Relaxed structures: Sr2HfTiO6

The Ti and Hf atoms of Sr2HfTiO6 were arranged in different patterns on the sites that they share. All patterns used one cell of 20 atoms with 4 of these sites, and the atoms and the lattice relaxed.

Sr2HfTiO6 (Pmm2), relaxed in PBEsol (Quantum ESPRESSO):
{"group": "Pmm2", "cell": {"a": 4.013, "b": 7.932, "c": 4.073}, "sites": [["Hf", "1b", 0, 0.5, 0.9263], ["O", "1a", 0, 0, 0.4436], ["O", "1b", 0, 0.5, 0.4361], ["O", "1c", 0.5, 0, 0.9327], ["O", "1d", 0.5, 0.5, 0.9612], ["O", "2g", 0, 0.2393, 0.9526], ["Sr", "2h", 0.5, 0.238, 0.3912], ["Ti", "1a", 0, 0, 0.8924]]}
